Relaxed structures: TiNb2CN2

In TiNb2CN2, every Nb atom was replaced by V, Mo or Hf. Each began in the structure of TiNb2CN2, and the atoms and the lattice relaxed within its symmetry.

TiNb2CN2 (I4mm), relaxed in r2SCAN (our DFT code):
{"group": "I4mm", "cell": {"a": 3.1, "c": 13.184}, "sites": [["C", "2a", 0, 0, 0.3382], ["N", "2a", 0, 0, 0.0019], ["N", "2a", 0, 0, 0.6603], ["Nb", "2a", 0, 0, 0.173], ["Nb", "2a", 0, 0, 0.8328], ["Ti", "2a", 0, 0, 0.4939]]}

TiNb2CN2 (I4mm), relaxed in PBEsol (our DFT code):
{"group": "I4mm", "cell": {"a": 3.082, "c": 13.06}, "sites": [["C", "2a", 0, 0, 0.3375], ["N", "2a", 0, 0, 0.0015], ["N", "2a", 0, 0, 0.661], ["Nb", "2a", 0, 0, 0.1713], ["Nb", "2a", 0, 0, 0.8336], ["Ti", "2a", 0, 0, 0.4951]]}

TiNb2CN2 (I4mm), relaxed in LDA (VASP):
{"group": "I4mm", "cell": {"a": 3.081, "c": 13.048}, "sites": [["C", "2a", 0, 0, 0.3382], ["N", "2a", 0, 0, 0.0013], ["N", "2a", 0, 0, 0.6603], ["Nb", "2a", 0, 0, 0.1711], ["Nb", "2a", 0, 0, 0.8337], ["Ti", "2a", 0, 0, 0.4955]]}

TiNb2CN2 (I4mm), relaxed in r2SCAN+SOC (our DFT code):
{"group": "I4mm", "cell": {"a": 3.1, "c": 13.182}, "sites": [["C", "2a", 0, 0, 0.3382], ["N", "2a", 0, 0, 0.0018], ["N", "2a", 0, 0, 0.6603], ["Nb", "2a", 0, 0, 0.1729], ["Nb", "2a", 0, 0, 0.8328], ["Ti", "2a", 0, 0, 0.494]]}

TiNb2CN2 (I4mm), relaxed in TM (VASP):
{"group": "I4mm", "cell": {"a": 3.094, "c": 13.165}, "sites": [["C", "2a", 0, 0, 0.3377], ["N", "2a", 0, 0, 0.0019], ["N", "2a", 0, 0, 0.6604], ["Nb", "2a", 0, 0, 0.173], ["Nb", "2a", 0, 0, 0.8328], ["Ti", "2a", 0, 0, 0.4942]]}

TiV2CN2 (I4mm), relaxed in PBEsol (our DFT code):
{"group": "I4mm", "cell": {"a": 2.916, "c": 12.504}, "sites": [["C", "2a", 0, 0, 0.3323], ["N", "2a", 0, 0, 0.0005], ["N", "2a", 0, 0, 0.6666], ["Ti", "2a", 0, 0, 0.4976], ["V", "2a", 0, 0, 0.1744], ["V", "2a", 0, 0, 0.8286]]}

TiV2CN2 (I4mm), relaxed in LDA (VASP):
{"group": "I4mm", "cell": {"a": 2.903, "c": 12.417}, "sites": [["C", "2a", 0, 0, 0.3323], ["N", "2a", 0, 0, 0.0003], ["N", "2a", 0, 0, 0.6668], ["Ti", "2a", 0, 0, 0.4983], ["V", "2a", 0, 0, 0.1734], ["V", "2a", 0, 0, 0.829]]}

TiV2CN2 (I4mm), relaxed in r2SCAN+SOC (our DFT code):
{"group": "I4mm", "cell": {"a": 2.93, "c": 12.648}, "sites": [["C", "2a", 0, 0, 0.3328], ["N", "2a", 0, 0, 0.0012], ["N", "2a", 0, 0, 0.666], ["Ti", "2a", 0, 0, 0.4961], ["V", "2a", 0, 0, 0.1765], ["V", "2a", 0, 0, 0.8274]]}

TiV2CN2 (I4mm), relaxed in TM (VASP):
{"group": "I4mm", "cell": {"a": 2.935, "c": 12.644}, "sites": [["C", "2a", 0, 0, 0.3328], ["N", "2a", 0, 0, 0.0013], ["N", "2a", 0, 0, 0.6657], ["Ti", "2a", 0, 0, 0.4961], ["V", "2a", 0, 0, 0.1758], ["V", "2a", 0, 0, 0.8282]]}

TiMo2CN2 (I4mm), unstable to distortion according to a learned potential, relaxed in PBEsol (our DFT code):
{"group": "I4mm", "cell": {"a": 2.975, "c": 13.639}, "sites": [["C", "2a", 0, 0, 0.3382], ["Mo", "2a", 0, 0, 0.1906], ["Mo", "2a", 0, 0, 0.8381], ["N", "2a", 0, 0, 0.6464], ["N", "2a", 0, 0, 0.9924], ["Ti", "2a", 0, 0, 0.4942]]}

TiMo2CN2 (I4mm), unstable to distortion according to a learned potential, relaxed in LDA (VASP):
{"group": "I4mm", "cell": {"a": 2.983, "c": 13.189}, "sites": [["C", "2a", 0, 0, 0.3378], ["Mo", "2a", 0, 0, 0.185], ["Mo", "2a", 0, 0, 0.8352], ["N", "2a", 0, 0, 0.6512], ["N", "2a", 0, 0, 0.9954], ["Ti", "2a", 0, 0, 0.4953]]}

TiMo2CN2 (I4mm), unstable to distortion according to a learned potential, relaxed in r2SCAN+SOC (our DFT code):
{"group": "I4mm", "cell": {"a": 2.991, "c": 13.739}, "sites": [["C", "2a", 0, 0, 0.339], ["Mo", "2a", 0, 0, 0.1912], ["Mo", "2a", 0, 0, 0.8367], ["N", "2a", 0, 0, 0.6462], ["N", "2a", 0, 0, 0.9917], ["Ti", "2a", 0, 0, 0.4952]]}

TiMo2CN2 (I4mm), unstable to distortion according to a learned potential, relaxed in TM (VASP):
{"group": "I4mm", "cell": {"a": 2.994, "c": 13.676}, "sites": [["C", "2a", 0, 0, 0.3387], ["Mo", "2a", 0, 0, 0.1908], ["Mo", "2a", 0, 0, 0.8369], ["N", "2a", 0, 0, 0.6466], ["N", "2a", 0, 0, 0.9932], ["Ti", "2a", 0, 0, 0.4938]]}

TiHf2CN2 (I4mm), relaxed in r2SCAN (our DFT code):
{"group": "I4mm", "cell": {"a": 3.175, "c": 13.431}, "sites": [["C", "2a", 0, 0, 0.3361], ["Hf", "2a", 0, 0, 0.1653], ["Hf", "2a", 0, 0, 0.839], ["N", "2a", 0, 0, 0.0017], ["N", "2a", 0, 0, 0.6617], ["Ti", "2a", 0, 0, 0.4961]]}

TiHf2CN2 (I4mm), relaxed in LDA (VASP):
{"group": "I4mm", "cell": {"a": 3.134, "c": 13.243}, "sites": [["C", "2a", 0, 0, 0.3364], ["Hf", "2a", 0, 0, 0.1649], ["Hf", "2a", 0, 0, 0.8383], ["N", "2a", 0, 0, 0.0012], ["N", "2a", 0, 0, 0.6622], ["Ti", "2a", 0, 0, 0.497]]}

TiHf2CN2 (I4mm), relaxed in r2SCAN+SOC (our DFT code):
{"group": "I4mm", "cell": {"a": 3.173, "c": 13.423}, "sites": [["C", "2a", 0, 0, 0.3361], ["Hf", "2a", 0, 0, 0.1653], ["Hf", "2a", 0, 0, 0.839], ["N", "2a", 0, 0, 0.0017], ["N", "2a", 0, 0, 0.6618], ["Ti", "2a", 0, 0, 0.4961]]}

TiHf2CN2 (I4mm), relaxed in TM (VASP):
{"group": "I4mm", "cell": {"a": 3.165, "c": 13.389}, "sites": [["C", "2a", 0, 0, 0.3359], ["Hf", "2a", 0, 0, 0.1657], ["Hf", "2a", 0, 0, 0.8382], ["N", "2a", 0, 0, 0.0017], ["N", "2a", 0, 0, 0.6621], ["Ti", "2a", 0, 0, 0.4963]]}

TiHf2CN2 (I4mm), held on the lattice of TiNb2CN2, relaxed in r2SCAN (our DFT code):
{"group": "I4mm", "cell": {"a": 3.1, "c": 13.184}, "sites": [["C", "2a", 0, 0, 0.3364], ["Hf", "2a", 0, 0, 0.1657], ["Hf", "2a", 0, 0, 0.8382], ["N", "2a", 0, 0, 0.0017], ["N", "2a", 0, 0, 0.6615], ["Ti", "2a", 0, 0, 0.4964]]}

TiHf2CN2 (I4mm), held on the lattice of TiNb2CN2, relaxed in PBEsol (our DFT code):
{"group": "I4mm", "cell": {"a": 3.082, "c": 13.06}, "sites": [["C", "2a", 0, 0, 0.3369], ["Hf", "2a", 0, 0, 0.1655], ["Hf", "2a", 0, 0, 0.8376], ["N", "2a", 0, 0, 0.0013], ["N", "2a", 0, 0, 0.6616], ["Ti", "2a", 0, 0, 0.4972]]}

TiHf2CN2 (I4mm), held on the lattice of TiNb2CN2, relaxed in LDA (VASP):
{"group": "I4mm", "cell": {"a": 3.081, "c": 13.048}, "sites": [["C", "2a", 0, 0, 0.3366], ["Hf", "2a", 0, 0, 0.1651], ["Hf", "2a", 0, 0, 0.8377], ["N", "2a", 0, 0, 0.0012], ["N", "2a", 0, 0, 0.6621], ["Ti", "2a", 0, 0, 0.4973]]}

TiHf2CN2 (I4mm), held on the lattice of TiNb2CN2, relaxed in r2SCAN+SOC (our DFT code):
{"group": "I4mm", "cell": {"a": 3.1, "c": 13.181}, "sites": [["C", "2a", 0, 0, 0.3363], ["Hf", "2a", 0, 0, 0.1657], ["Hf", "2a", 0, 0, 0.8382], ["N", "2a", 0, 0, 0.0017], ["N", "2a", 0, 0, 0.6616], ["Ti", "2a", 0, 0, 0.4965]]}

TiHf2CN2 (I4mm), held on the lattice of TiNb2CN2, relaxed in TM (VASP):
{"group": "I4mm", "cell": {"a": 3.094, "c": 13.164}, "sites": [["C", "2a", 0, 0, 0.3361], ["Hf", "2a", 0, 0, 0.166], ["Hf", "2a", 0, 0, 0.8376], ["N", "2a", 0, 0, 0.0017], ["N", "2a", 0, 0, 0.6619], ["Ti", "2a", 0, 0, 0.4966]]}
